Relaxed structures: Ag5F6

Films of Ag5F6 with (010) faces were cut to different thicknesses. Each has the bulk's composition, and bare surfaces. The in-plane lattice was held at the bulk's, and all atoms relaxed.

The (010) surface of Ag5F6 (C2/m), 4.9 Å film, relaxed in PBEsol:
11
Lattice="6.6546 0.0023 0 -2.2203 5.0133 0 0 0 16.577" pbc="T T F"
Ag 0 0 6.595
Ag 3.327 0.001 6.621
F 0.245 2.076 6.665
F 4.189 2.939 6.665
F 4.81 0.091 8.289
Ag -1.11 2.507 8.289
F -0.375 4.925 8.289
F 0.245 2.076 9.912
F 4.189 2.939 9.912
Ag 0 0 9.982
Ag 3.327 0.001 9.957

The (010) surface of Ag5F6 (C2/m), 9.7 Å film, relaxed in PBEsol:
22
Lattice="6.6546 0.0023 0 -2.2203 5.0133 0 0 0 21.4282" pbc="T T F"
F 0.326 2.033 6.633
F 4.109 2.982 6.633
Ag 0 0 6.665
Ag 3.327 0.001 6.704
Ag -1.11 2.507 8.269
F 4.712 0.076 8.471
F -0.278 4.939 8.471
Ag 0 0 9.72
F 0.504 2.425 9.845
F 3.93 2.591 9.845
Ag 3.327 0.001 10.185
Ag 2.217 2.508 11.243
F 5.04 0.084 11.584
F -0.606 4.931 11.584
Ag -1.11 2.507 11.708
F 0.833 2.433 12.957
F 3.602 2.583 12.957
Ag 0 0 13.159
Ag 2.217 2.508 14.724
F 5.219 0.476 14.795
Ag -1.11 2.507 14.763
F -0.785 4.54 14.795

The (010) surface of Ag5F6 (C2/m), 14.6 Å film, relaxed in PBEsol:
33
Lattice="6.6546 0.0023 0 -2.2203 5.0133 0 0 0 26.2794" pbc="T T F"
F 0.328 2.028 6.63
F 4.107 2.988 6.63
Ag 0 0 6.653
Ag 3.327 0.001 6.684
Ag -1.11 2.507 8.281
F 4.703 0.084 8.451
F -0.269 4.932 8.451
Ag 0 0 9.668
F 0.466 2.432 9.944
F 3.969 2.583 9.944
Ag 3.327 0.001 10.187
Ag 2.217 2.508 11.357
F 5.066 0.048 11.592
F -0.631 4.968 11.592
Ag -1.11 2.507 11.733
Ag 0 0 13.14
F 0.833 2.528 13.14
F 3.601 2.488 13.14
Ag -1.11 2.507 14.546
F 5.066 0.048 14.688
F -0.631 4.968 14.688
Ag 2.217 2.508 14.922
Ag 3.327 0.001 16.092
F 0.466 2.432 16.335
F 3.969 2.583 16.335
Ag 0 0 16.612
F 4.703 0.084 17.828
F -0.269 4.932 17.828
Ag -1.11 2.507 17.999
Ag 0 0 19.626
Ag 3.327 0.001 19.596
F 0.328 2.028 19.65
F 4.107 2.988 19.65
